Relaxed structures: Hf4GaGeC2

In Hf4GaGeC2, every C atom was replaced by B or Si. Each began in the structure of Hf4GaGeC2, and the atoms and the lattice relaxed within its symmetry.

Hf4GaGeC2 (P-6m2), relaxed in PBEsol (our DFT code):
{"group": "P-6m2", "cell": {"a": 3.261, "c": 13.644}, "sites": [["C", "2i", "2/3", "1/3", 0.2528], ["Ga", "1a", 0, 0, 0], ["Ge", "1d", "1/3", "2/3", 0.5], ["Hf", "2g", 0, 0, 0.3439], ["Hf", "2h", "1/3", "2/3", 0.1621]]}

Hf4GaGeC2 (P-6m2), relaxed in LDA (VASP):
{"group": "P-6m2", "cell": {"a": 3.24, "c": 13.537}, "sites": [["C", "2i", "2/3", "1/3", 0.2522], ["Ga", "1a", 0, 0, 0], ["Ge", "1d", "1/3", "2/3", 0.5], ["Hf", "2g", 0, 0, 0.3434], ["Hf", "2h", "1/3", "2/3", 0.1614]]}

Hf4GaGeC2 (P-6m2), relaxed in OFR2 (VASP):
{"group": "P-6m2", "cell": {"a": 3.273, "c": 13.585}, "sites": [["C", "2i", "2/3", "1/3", 0.2528], ["Ga", "1a", 0, 0, 0], ["Ge", "1d", "1/3", "2/3", 0.5], ["Hf", "2g", 0, 0, 0.3444], ["Hf", "2h", "1/3", "2/3", 0.1614]]}

Hf4GaGeC2 (P-6m2), relaxed in HSE06 (our DFT code):
{"group": "P-6m2", "cell": {"a": 3.287, "c": 13.751}, "sites": [["C", "2i", "2/3", "1/3", 0.2534], ["Ga", "1a", 0, 0, 0], ["Ge", "1d", "1/3", "2/3", 0.5], ["Hf", "2g", 0, 0, 0.3439], ["Hf", "2h", "1/3", "2/3", 0.1633]]}

Hf4GaGeB2 (P-6m2), relaxed in PBEsol (our DFT code):
{"group": "P-6m2", "cell": {"a": 3.359, "c": 13.809}, "sites": [["B", "2i", "2/3", "1/3", 0.2548], ["Ga", "1a", 0, 0, 0], ["Ge", "1d", "1/3", "2/3", 0.5], ["Hf", "2g", 0, 0, 0.349], ["Hf", "2h", "1/3", "2/3", 0.1613]]}

Hf4GaGeB2 (P-6m2), relaxed in LDA (VASP):
{"group": "P-6m2", "cell": {"a": 3.338, "c": 13.651}, "sites": [["B", "2i", "2/3", "1/3", 0.2537], ["Ga", "1a", 0, 0, 0], ["Ge", "1d", "1/3", "2/3", 0.5], ["Hf", "2g", 0, 0, 0.3485], ["Hf", "2h", "1/3", "2/3", 0.1596]]}

Hf4GaGeB2 (P-6m2), relaxed in OFR2 (VASP):
{"group": "P-6m2", "cell": {"a": 3.378, "c": 13.715}, "sites": [["B", "2i", "2/3", "1/3", 0.2548], ["Ga", "1a", 0, 0, 0], ["Ge", "1d", "1/3", "2/3", 0.5], ["Hf", "2g", 0, 0, 0.3496], ["Hf", "2h", "1/3", "2/3", 0.1605]]}

Hf4GaGeB2 (P-6m2), relaxed in HSE06 (our DFT code):
{"group": "P-6m2", "cell": {"a": 3.388, "c": 14.009}, "sites": [["B", "2i", "2/3", "1/3", 0.2551], ["Ga", "1a", 0, 0, 0], ["Ge", "1d", "1/3", "2/3", 0.5], ["Hf", "2g", 0, 0, 0.3471], ["Hf", "2h", "1/3", "2/3", 0.1625]]}

Hf4GaGeSi2 (P-6m2), relaxed in PBEsol (our DFT code):
{"group": "P-6m2", "cell": {"a": 3.611, "c": 13.641}, "sites": [["Ga", "1a", 0, 0, 0], ["Ge", "1d", "1/3", "2/3", 0.5], ["Hf", "2g", 0, 0, 0.3683], ["Hf", "2h", "1/3", "2/3", 0.1385], ["Si", "2i", "2/3", "1/3", 0.2535]]}

Hf4GaGeSi2 (P-6m2), relaxed in LDA (VASP):
{"group": "P-6m2", "cell": {"a": 3.587, "c": 13.522}, "sites": [["Ga", "1a", 0, 0, 0], ["Ge", "1d", "1/3", "2/3", 0.5], ["Hf", "2g", 0, 0, 0.368], ["Hf", "2h", "1/3", "2/3", 0.1373], ["Si", "2i", "2/3", "1/3", 0.2528]]}

Hf4GaGeSi2 (P-6m2), relaxed in OFR2 (VASP):
{"group": "P-6m2", "cell": {"a": 3.665, "c": 13.374}, "sites": [["Ga", "1a", 0, 0, 0], ["Ge", "1d", "1/3", "2/3", 0.5], ["Hf", "2g", 0, 0, 0.3697], ["Hf", "2h", "1/3", "2/3", 0.1368], ["Si", "2i", "2/3", "1/3", 0.253]]}

Hf4GaGeSi2 (P-6m2), relaxed in HSE06 (our DFT code):
{"group": "P-6m2", "cell": {"a": 3.664, "c": 13.649}, "sites": [["Ga", "1a", 0, 0, 0], ["Ge", "1d", "1/3", "2/3", 0.5], ["Hf", "2g", 0, 0, 0.3688], ["Hf", "2h", "1/3", "2/3", 0.1393], ["Si", "2i", "2/3", "1/3", 0.2541]]}

Hf4GaGeB2 (P-6m2), held on the lattice of Hf4GaGeC2, relaxed in r2SCAN (our DFT code):
{"group": "P-6m2", "cell": {"a": 3.29, "c": 13.66}, "sites": [["B", "2i", "2/3", "1/3", 0.2542], ["Ga", "1a", 0, 0, 0], ["Ge", "1d", "1/3", "2/3", 0.5], ["Hf", "2g", 0, 0, 0.3496], ["Hf", "2h", "1/3", "2/3", 0.1589]]}

Hf4GaGeB2 (P-6m2), held on the lattice of Hf4GaGeC2, relaxed in PBEsol (our DFT code):
{"group": "P-6m2", "cell": {"a": 3.261, "c": 13.644}, "sites": [["B", "2i", "2/3", "1/3", 0.2538], ["Ga", "1a", 0, 0, 0], ["Ge", "1d", "1/3", "2/3", 0.5], ["Hf", "2g", 0, 0, 0.3495], ["Hf", "2h", "1/3", "2/3", 0.1582]]}

Hf4GaGeB2 (P-6m2), held on the lattice of Hf4GaGeC2, relaxed in LDA (VASP):
{"group": "P-6m2", "cell": {"a": 3.24, "c": 13.537}, "sites": [["B", "2i", "2/3", "1/3", 0.2529], ["Ga", "1a", 0, 0, 0], ["Ge", "1d", "1/3", "2/3", 0.5], ["Hf", "2g", 0, 0, 0.3489], ["Hf", "2h", "1/3", "2/3", 0.157]]}

Hf4GaGeB2 (P-6m2), held on the lattice of Hf4GaGeC2, relaxed in OFR2 (VASP):
{"group": "P-6m2", "cell": {"a": 3.273, "c": 13.586}, "sites": [["B", "2i", "2/3", "1/3", 0.2539], ["Ga", "1a", 0, 0, 0], ["Ge", "1d", "1/3", "2/3", 0.5], ["Hf", "2g", 0, 0, 0.3499], ["Hf", "2h", "1/3", "2/3", 0.1579]]}

Hf4GaGeB2 (P-6m2), held on the lattice of Hf4GaGeC2, relaxed in HSE06 (our DFT code):
{"group": "P-6m2", "cell": {"a": 3.287, "c": 13.747}, "sites": [["B", "2i", "2/3", "1/3", 0.2543], ["Ga", "1a", 0, 0, 0], ["Ge", "1d", "1/3", "2/3", 0.5], ["Hf", "2g", 0, 0, 0.3481], ["Hf", "2h", "1/3", "2/3", 0.1597]]}
